Relaxed structures: Sr6SiSn2

Films of Sr6SiSn2 with (10-10) faces were cut to different thicknesses. Each has the bulk's composition, and bare surfaces. Indices refer to the conventional cell of the ordered crystal (P-62m). The in-plane lattice was held at the bulk's, and all atoms relaxed.

Sr6SiSn2 (P-62m), relaxed in PBEsol:
{"group": "P-62m", "cell": {"a": 8.629, "c": 4.939}, "sites": [["Si", "1b", 0, 0, 0.5], ["Sn", "2c", "1/3", "2/3", 0], ["Sr", "3f", 0, 0.2479, 0], ["Sr", "3g", 0, 0.5863, 0.5]]}

The (10-10) surface of Sr6SiSn2 (P-62m), 7.5 Å film, relaxed in r2SCAN:
9
Lattice="8.7345 0 0 0 5.0095 0 0 0 19.1825" pbc="T T F"
Sr 1.738 2.505 6.13
Sn 0.176 0 7.241
Sr 5.671 0 7.584
Sr 2.518 0 9.591
Si 4.753 2.505 9.591
Sr 8.129 2.505 9.591
Sr 5.671 0 11.599
Sn 0.176 0 11.941
Sr 1.738 2.505 13.052

The (10-10) surface of Sr6SiSn2 (P-62m), 7.5 Å film, relaxed in PBEsol:
9
Lattice="8.6287 0 0 0 4.9387 0 0 0 19.1825" pbc="T T F"
Sr 1.914 2.469 6.293
Sn 0.131 0 7.222
Sr 5.545 0 7.612
Sr 2.442 0 9.591
Si 4.588 2.469 9.591
Sr 7.991 2.469 9.591
Sr 5.545 0 11.57
Sn 0.131 0 11.961
Sr 1.914 2.469 12.89

The (10-10) surface of Sr6SiSn2 (P-62m), 14.9 Å film, relaxed in r2SCAN:
18
Lattice="8.7345 0 0 0 5.0095 0 0 0 26.655" pbc="T T F"
Sr 1.549 2.505 6.139
Sn 8.732 0 7.282
Sr 5.505 0 7.419
Sr 2.382 0 9.503
Si 4.578 2.505 9.466
Sr 8.045 2.505 9.602
Sr 5.627 0 11.324
Sn 0.178 0 12.123
Sr 2.71 2.505 12.693
Sr 7.077 2.505 13.962
Sn 4.545 0 14.532
Sr 1.26 0 15.331
Sr 3.678 2.505 17.053
Sr 6.749 0 17.152
Si 0.21 2.505 17.189
Sr 1.137 0 19.236
Sn 4.365 0 19.373
Sr 5.916 2.505 20.516

The (10-10) surface of Sr6SiSn2 (P-62m), 14.9 Å film, relaxed in PBEsol:
18
Lattice="8.6287 0 0 0 4.9387 0 0 0 26.655" pbc="T T F"
Sr 1.751 2.469 6.408
Sn 0 0 7.355
Sr 5.419 0 7.448
Si 4.47 2.469 9.451
Sr 2.331 0 9.596
Sr 7.925 2.469 9.615
Sr 5.533 0 11.291
Sn 0.133 0 12.171
Sr 2.639 2.469 12.727
Sr 6.953 2.469 13.928
Sn 4.448 0 14.484
Sr 1.218 0 15.364
Sr 3.61 2.469 17.04
Sr 6.645 0 17.059
Si 0.156 2.469 17.204
Sr 1.104 0 19.207
Sn 4.315 0 19.3
Sr 6.065 2.469 20.247

The (10-10) surface of Sr6SiSn2 (P-62m), 22.4 Å film, relaxed in r2SCAN:
27
Lattice="8.7345 0 0 0 5.0095 0 0 0 34.1275" pbc="T T F"
Sr 1.396 2.505 5.976
Sn 8.657 0 7.194
Sr 5.438 0 7.364
Sr 2.321 0 9.406
Si 4.533 2.505 9.465
Sr 7.981 2.505 9.531
Sr 5.573 0 11.293
Sn 0.137 0 12.031
Sr 2.677 2.505 12.591
Sr 7.051 2.505 13.906
Sn 4.505 0 14.524
Sr 1.218 0 15.186
Sr 6.702 0 17.064
Si 0.135 2.505 17.064
Sr 3.739 2.505 17.064
Sr 1.218 0 18.941
Sn 4.505 0 19.603
Sr 7.051 2.505 20.222
Sr 2.677 2.505 21.537
Sn 0.137 0 22.097
Sr 5.573 0 22.835
Sr 7.981 2.505 24.596
Sr 2.321 0 24.721
Si 4.533 2.505 24.662
Sr 5.438 0 26.763
Sn 8.657 0 26.933
Sr 1.396 2.505 28.151

The (10-10) surface of Sr6SiSn2 (P-62m), 22.4 Å film, relaxed in PBEsol:
27
Lattice="8.6287 0 0 0 4.9387 0 0 0 34.1275" pbc="T T F"
Sr 1.55 2.469 6.234
Sn 8.539 0 7.302
Sr 5.343 0 7.45
Sr 2.276 0 9.521
Si 4.44 2.469 9.528
Sr 7.866 2.469 9.593
Sr 5.492 0 11.328
Sn 0.118 0 12.101
Sr 2.637 2.469 12.652
Sr 6.957 2.469 13.932
Sn 4.446 0 14.548
Sr 1.195 0 15.22
Sr 6.626 0 17.064
Si 0.13 2.469 17.064
Sr 3.698 2.469 17.064
Sr 1.195 0 18.907
Sn 4.446 0 19.579
Sr 6.957 2.469 20.195
Sr 2.637 2.469 21.476
Sn 0.118 0 22.026
Sr 5.492 0 22.799
Sr 7.866 2.469 24.535
Sr 2.276 0 24.607
Si 4.44 2.469 24.599
Sr 5.343 0 26.677
Sn 8.539 0 26.825
Sr 1.55 2.469 27.894
